Relaxed structures: In2GaN3

In In2GaN3, one Ga atom in 6 (site 1 of 2) was replaced by Al or Sn. All runs used one cell of 36 atoms, in which the atoms and the lattice relaxed.

In2GaN3 (P3m1), relaxed in PBE (VASP):
{"group": "P3m1", "cell": {"a": 3.461, "c": 16.951}, "sites": [["Ga", "1c", "2/3", "1/3", 0.0022], ["Ga", "1c", "2/3", "1/3", 0.3269], ["In", "1b", "1/3", "2/3", 0.1661], ["In", "1b", "1/3", "2/3", 0.4908], ["In", "1b", "1/3", "2/3", 0.8413], ["In", "1c", "2/3", "1/3", 0.6661], ["N", "1b", "1/3", "2/3", 0.0361], ["N", "1b", "1/3", "2/3", 0.361], ["N", "1b", "1/3", "2/3", 0.7128], ["N", "1c", "2/3", "1/3", 0.2119], ["N", "1c", "2/3", "1/3", 0.5378], ["N", "1c", "2/3", "1/3", 0.887]]}

Al substituting for Ga (site 1 of 2) in In2GaN3 (P3m1), 1 in 6, relaxed in PBE (VASP):
{"group": "P31m", "cell": {"a": 5.983, "c": 16.918}, "sites": [["Al", "1a", 0, 0, 0.0019], ["Ga", "1a", 0, 0, 0.327], ["Ga", "2b", "1/3", "2/3", 0.0021], ["Ga", "2b", "1/3", "2/3", 0.3264], ["In", "1a", 0, 0, 0.666], ["In", "2b", "1/3", "2/3", 0.6668], ["In", "3c", 0, 0.3312, 0.842], ["In", "3c", 0, 0.3323, 0.1652], ["In", "3c", 0, 0.3338, 0.4909], ["N", "1a", 0, 0, 0.2121], ["N", "1a", 0, 0, 0.5376], ["N", "1a", 0, 0, 0.8904], ["N", "2b", "1/3", "2/3", 0.211], ["N", "2b", "1/3", "2/3", 0.5382], ["N", "2b", "1/3", "2/3", 0.8871], ["N", "3c", 0, 0.323, 0.035], ["N", "3c", 0, 0.3326, 0.7135], ["N", "3c", 0, 0.3338, 0.3608]]}

Sn substituting for Ga (site 1 of 2) in In2GaN3 (P3m1), 1 in 6, relaxed in PBE (VASP):
{"group": "P31m", "cell": {"a": 6.035, "c": 17.047}, "sites": [["Ga", "1a", 0, 0, 0.3282], ["Ga", "2b", "1/3", "2/3", 0.0012], ["Ga", "2b", "1/3", "2/3", 0.3293], ["In", "1a", 0, 0, 0.6652], ["In", "2b", "1/3", "2/3", 0.6639], ["In", "3c", 0, 0.3325, 0.4911], ["In", "3c", 0, 0.3364, 0.1703], ["In", "3c", 0, 0.3386, 0.8376], ["N", "1a", 0, 0, 0.2118], ["N", "1a", 0, 0, 0.5373], ["N", "1a", 0, 0, 0.8817], ["N", "2b", "1/3", "2/3", 0.2141], ["N", "2b", "1/3", "2/3", 0.5363], ["N", "2b", "1/3", "2/3", 0.8867], ["N", "3c", 0, 0.3326, 0.3612], ["N", "3c", 0, 0.3343, 0.7108], ["N", "3c", 0, 0.3488, 0.0386], ["Sn", "1a", 0, 0, 0.0042]]}
